Relaxed structures: Sn2GeSiO8

In Sn2GeSiO8, a fraction x of the Sn atoms was replaced by Hf. Every composition used one cell of 12 atoms with 2 of these sites, and the atoms and the lattice relaxed.

HfSnGeSiO8 (Imm2), unstable to distortion according to a learned potential, relaxed in PBEsol:
{"group": "Imm2", "cell": {"a": 6.454, "b": 6.465, "c": 6.038}, "sites": [["Ge", "2b", 0, 0.5, 0.7539], ["Hf", "2b", 0, 0.5, 0.255], ["O", "4c", 0.1918, 0.5, 0.9822], ["O", "4c", 0.2017, 0.5, 0.5189], ["O", "4d", 0, 0.1867, 0.2162], ["O", "4d", 0, 0.1877, 0.7773], ["Si", "2a", 0, 0, 0.0052], ["Sn", "2a", 0, 0, 0.4967]]}
